Relaxed structures: Sn2SSe

One point defect at a time was put into Sn2SSe: S vacancy; Sn vacancy. The perfect cell has 28 atoms. Its lattice was held, and the atoms relaxed.

A neutral S vacancy in Sn2SSe (R-3m), 28-atom cell, relaxed in PBEsol (VASP):
{"group": "R-3", "cell": {"a": 10.949, "c": 20.2}, "sites": [["S", "18f", 0.0531, 0.2446, 0.6682], ["Se", "3b", 0, 0, 0.5], ["Se", "18f", 0.035, 0.2424, 0.1724], ["Sn", "6c", 0, 0, 0.2538], ["Sn", "18f", 0.0433, 0.2261, 0.9238], ["Sn", "18f", 0.0491, 0.2392, 0.4134]]}

A neutral Sn vacancy in Sn2SSe (R-3m), 28-atom cell, relaxed in PBEsol (VASP):
{"group": "R3", "cell": {"a": 10.949, "c": 20.2}, "sites": [["S", "3a", 0, 0, 0.8544], ["S", "9b", 0.0458, 0.2398, 0.5244], ["S", "9b", 0.1333, 0.723, 0.8581], ["Se", "3a", 0, 0, 0.3596], ["Se", "9b", 0.0533, 0.2452, 0.0234], ["Se", "9b", 0.1412, 0.7139, 0.3552], ["Sn", "3a", 0, 0, 0.6032], ["Sn", "9b", 0.0385, 0.2347, 0.2715], ["Sn", "9b", 0.0529, 0.2426, 0.7771], ["Sn", "9b", 0.1407, 0.7098, 0.6037], ["Sn", "9b", 0.1419, 0.7192, 0.1106]]}
